Relaxed structures: Cs2Se3

In Cs2Se3, every Se atom was replaced by S or Te. Each began in the structure of Cs2Se3, and the atoms and the lattice relaxed within its symmetry.

Cs2Se3 (Cmc21), relaxed in r2SCAN (VASP):
{"group": "Cmc2_1", "cell": {"a": 8.05, "b": 11.637, "c": 8.361}, "sites": [["Cs", "4a", 0, 0.0984, 0.9565], ["Cs", "4a", 0, 0.4204, 0.1796], ["Se", "4a", 0, 0.2082, 0.4955], ["Se", "8b", 0.2346, 0.1636, 0.3337]]}

Cs2S3 (Cmc21), held on the lattice of Cs2Se3, relaxed in r2SCAN (VASP):
{"group": "Cmc2_1", "cell": {"a": 8.05, "b": 11.641, "c": 8.361}, "sites": [["Cs", "4a", 0, 0.1107, 0.9446], ["Cs", "4a", 0, 0.4096, 0.194], ["S", "4a", 0, 0.1872, 0.4771], ["S", "8b", 0.2114, 0.1518, 0.3416]]}

Cs2S3 (Cmc21), held on the lattice of Cs2Se3, relaxed in PBE (VASP):
{"group": "Cmc2_1", "cell": {"a": 8.123, "b": 11.795, "c": 8.517}, "sites": [["Cs", "4a", 0, 0.1086, 0.9452], ["Cs", "4a", 0, 0.4041, 0.1957], ["S", "4a", 0, 0.1853, 0.4747], ["S", "8b", 0.2115, 0.1504, 0.3417]]}

Cs2S3 (Cmc21), held on the lattice of Cs2Se3, relaxed in LDA (GPAW):
{"group": "Cmc2_1", "cell": {"a": 7.525, "b": 11.389, "c": 7.752}, "sites": [["Cs", "4a", 0, 0.1067, 0.9448], ["Cs", "4a", 0, 0.4097, 0.1945], ["S", "4a", 0, 0.1907, 0.485], ["S", "8b", 0.2249, 0.1544, 0.3373]]}
